Relaxed structures: SrMg2F6

Films of SrMg2F6 with (11-20) faces were cut to different thicknesses. Each has the bulk's composition, and bare surfaces. Indices refer to the conventional cell of the ordered crystal (P-31m). The in-plane lattice was held at the bulk's, and all atoms relaxed.

SrMg2F6 (P-31m), relaxed in LDA (SIESTA):
{"group": "P-31m", "cell": {"a": 5.195, "c": 5.057}, "sites": [["F", "6k", 0, 0.3685, 0.2861], ["Mg", "2d", "1/3", "2/3", 0.5], ["Sr", "1a", 0, 0, 0]]}

The (11-20) surface of SrMg2F6 (P-31m), 5.2 Å film, relaxed in PBEsol (GPAW):
18
Lattice="5.1555 0 0 0 9.0892 0 0 0 17.5473" pbc="T T F"
F 1.262 2.892 6.665
F 1.262 6.198 6.665
F 0.977 0 7.349
Mg 2.184 1.531 7.539
Mg 2.184 7.559 7.539
F 3.404 0 7.78
Sr 0.167 4.545 7.897
F 3.636 2.741 8.166
F 3.636 6.348 8.166
F 1.52 1.804 9.381
F 1.52 7.286 9.381
Sr 4.989 0 9.651
F 1.751 4.545 9.767
Mg 2.972 3.014 10.009
Mg 2.972 6.075 10.009
F 4.178 4.545 10.198
F 3.893 1.653 10.882
F 3.893 7.436 10.882

The (11-20) surface of SrMg2F6 (P-31m), 5.2 Å film, relaxed in LDA (SIESTA):
18
Lattice="5.0576 0 0 0 8.9985 0 0 0 17.5473" pbc="T T F"
F 1.267 2.896 6.668
F 1.267 6.102 6.668
F 0.941 0 7.35
Mg 2.144 1.523 7.533
Mg 2.144 7.476 7.533
F 3.341 0 7.785
Sr 0.171 4.499 7.924
F 3.606 2.678 8.199
F 3.606 6.321 8.199
F 1.451 1.822 9.348
F 1.451 7.177 9.348
Sr 4.886 0 9.623
F 1.717 4.499 9.762
Mg 2.914 2.977 10.014
Mg 2.914 6.022 10.014
F 4.117 4.499 10.197
F 3.79 1.603 10.879
F 3.79 7.395 10.879

The (11-20) surface of SrMg2F6 (P-31m), 7.9 Å film, relaxed in PBEsol (GPAW):
27
Lattice="5.1555 0 0 0 9.0892 0 0 0 20.1712" pbc="T T F"
F 1.589 0 6.649
F 1.462 2.911 6.604
F 1.462 6.178 6.604
Mg 2.398 1.514 7.481
Sr 0.092 4.545 7.531
Mg 2.398 7.575 7.481
F 3.597 0 8.148
F 3.615 2.854 8.344
F 3.615 6.235 8.344
F 1.439 1.682 9.188
F 1.439 7.407 9.188
F 1.445 4.545 9.492
Sr 0 0 10.086
Mg 2.578 3.022 10.086
Mg 2.578 6.068 10.086
F 3.71 4.545 10.68
F 3.716 1.682 10.983
F 3.716 7.407 10.983
F 1.54 2.854 11.827
F 1.54 6.235 11.827
F 1.558 0 12.023
Sr 5.064 4.545 12.641
Mg 2.758 1.514 12.69
Mg 2.758 7.575 12.69
F 3.566 0 13.522
F 3.694 2.911 13.567
F 3.694 6.178 13.567

The (11-20) surface of SrMg2F6 (P-31m), 7.9 Å film, relaxed in LDA (SIESTA):
27
Lattice="5.0576 0 0 0 8.9985 0 0 0 20.1712" pbc="T T F"
F 1.42 2.908 6.643
F 1.42 6.09 6.643
F 1.397 0 6.792
Mg 2.307 1.501 7.512
Mg 2.307 7.497 7.512
Sr 0.065 4.499 7.624
F 3.478 0 8.179
F 3.535 2.804 8.365
F 3.535 6.194 8.365
F 1.361 1.709 9.203
F 1.361 7.29 9.203
F 1.374 4.499 9.579
Sr 0 0 10.086
Mg 2.529 2.991 10.086
Mg 2.529 6.008 10.086
F 3.684 4.499 10.593
F 3.696 1.709 10.968
F 3.696 7.29 10.968
F 1.523 2.804 11.807
F 1.523 6.194 11.807
F 1.579 0 11.993
Sr 4.993 4.499 12.547
Mg 2.751 1.501 12.659
Mg 2.751 7.497 12.659
F 3.66 0 13.379
F 3.637 2.908 13.528
F 3.637 6.09 13.528

The (11-20) surface of SrMg2F6 (P-31m), 10.5 Å film, relaxed in PBEsol (GPAW):
36
Lattice="5.1555 0 0 0 9.0892 0 0 0 22.795" pbc="T T F"
F 1.575 0 6.649
F 1.492 2.921 6.6
F 1.492 6.168 6.6
Mg 2.397 1.51 7.479
Sr 0.108 4.545 7.52
Mg 2.397 7.579 7.479
F 3.606 0 8.11
F 3.663 2.816 8.351
F 3.663 6.273 8.351
F 1.458 1.664 9.194
F 1.458 7.426 9.194
F 1.541 4.545 9.405
Sr 5.091 0 10.06
Mg 2.627 3.023 10.075
Mg 2.627 6.066 10.075
F 3.748 4.545 10.732
F 3.643 1.643 11.056
F 3.643 7.446 11.056
F 1.512 2.902 11.739
F 1.512 6.188 11.739
F 1.407 0 12.063
Mg 2.528 1.521 12.72
Sr 0.065 4.545 12.735
Mg 2.528 7.568 12.72
F 3.615 0 13.39
F 3.698 2.881 13.601
F 3.698 6.208 13.601
F 1.492 1.729 14.444
F 1.492 7.36 14.444
F 1.549 4.545 14.685
Sr 5.048 0 15.275
Mg 2.758 3.034 15.316
Mg 2.758 6.055 15.316
F 3.581 4.545 16.146
F 3.664 1.624 16.195
F 3.664 7.465 16.195
